Computed properties of CuGeAs (F-43m)

This crystal was built from NiSiAs (F-43m; itself made from NiSi2 by substitution) by replacing Si by Ge, then replacing Ni by Cu.

The DFT code relaxed the cell in LDA, with the DFT code's soft PAW datasets, plane waves to 420 eV, Gaussian smearing of 0.1 eV. A copy was also relaxed with the machine-learned potential MACE-MPA-0 and r2SCAN.

Computing times, on virtual CPUs of a shared Intel Xeon (Granite Rapids) server
Method | k-points | One run
LDA | 12×12×12 | 26 s on 1 CPU
r2SCAN | 12×12×12 | 20 s on 1 CPU
MACE-MPA-0 | n/a | under 1 s on 1 CPU
One run is the wall time to compute the 3-atom cell from scratch, at fixed geometry with those k-points, plus any analysis of its bands, orbitals and charges, which differs between methods.

The density of states is a broadened average over interpolated bands, and can be 20% or more from the value at the Fermi level itself. The Fermi velocity is from interpolated bands, which at times puts it 10 to 20% too low.

The crystal is cubic (F-43m). Its primitive cell in POSCAR format:
CuGeAs
1.0
0 2.9315 2.9315
2.9315 0 2.9315
2.9315 2.9315 0
Ge Cu As
1 1 1
Direct
0.25 0.25 0.25
0 0 0
0.75 0.75 0.75

Property | LDA | MACE-MPA-0 | r2SCAN
Formation energy (eV/atom) | 0.094 | 0.122 | 0.176
Volume per atom (Å³) | 16.80 | 18.47 | 17.61
Bulk modulus (GPa) | 104 | n/a | n/a
Density of states at E_F (states/eV per atom) | 0.23 | n/a | 0.18
Shear modulus (GPa) | 27 | n/a | n/a
Debye temperature from elasticity (K) | 257 | n/a | n/a
Highest phonon at Γ (cm⁻¹) | 157 | 124 | 148
Mean Fermi velocity (10⁵ m/s) | 5.3 | n/a | 5.1

It has no band gap in LDA.

At 0 K, LDA finds no imaginary vibration at the zone centre, though MACE-MPA-0 finds almost no stiffness against one strain. In LDA it is unstable against its elements.